Pd2Au5Ag2 (C2/m)

The starting structure is a calculated one from the Alexandria database (agm005562820).

Our DFT code relaxed the cell in r2SCAN, with our DFT code's soft PAW datasets, plane waves to 500 eV, Gaussian smearing of 0.1 eV. A copy was also relaxed with PBEsol (our DFT code) and the machine-learned potential PET-OMAD-S.

Computing times, on virtual CPUs of a shared AMD EPYC server
Method | k-points | One run
r2SCAN (our DFT code) | 9×9×4 | 2.2 min on 1 CPU
r2SCAN (VASP) | 9×9×4 | not given
PBEsol (our DFT code) | 9×9×4 | 87 s on 1 CPU
SCAN+rVV10 (VASP) | 9×9×4 | not given
r2SCAN (our DFT code, second run) | 9×9×4 | 71 s on 1 CPU
HSE06 (our DFT code) | 9×9×4 | 56 s on 12 CPUs
HISS (our DFT code) | 9×9×4 | 57 s on 12 CPUs
PET-OMAD-S | n/a | under 1 s on 1 CPU
One run is the wall time to compute the 9-atom cell from scratch, at fixed geometry with those k-points, plus any analysis of its bands, orbitals and charges, which differs between methods.

The density of states is a broadened average over interpolated bands, and can be 20% or more from the value at the Fermi level itself.

Property | r2SCAN | PBEsol | PET-OMAD-S
Formation energy (eV/atom) | −0.112 | −0.090 | −0.077
Volume per atom (Å³) | 16.82 | 16.30 | 16.26
Bulk modulus (GPa) | n/a | 169 | 156
Density of states at E_F (states/eV per atom) | 0.30 | 0.32 | n/a
Shear modulus (GPa) | n/a | 40 | 38
Debye temperature from elasticity (K) | n/a | 209 | 205
Highest phonon at Γ (cm⁻¹) | n/a | 175 | 171

It has no band gap in r2SCAN. It has none in HSE06 or HISS either.

At 0 K, PBEsol finds no imaginary vibration at the zone centre.

The crystal is monoclinic, C2/m (No. 12), with a = 9.038 Å, b = 4.104 Å, c = 8.582 Å, β = 108.0°. Its sites are Pd 4i (0.332, 0, 0.110); Ag 4i (0.002, 0, 0.669); Au 2a (0, 0, 0), 4i (0.333, 0, 0.442), 4i (0.666, 0, 0.217).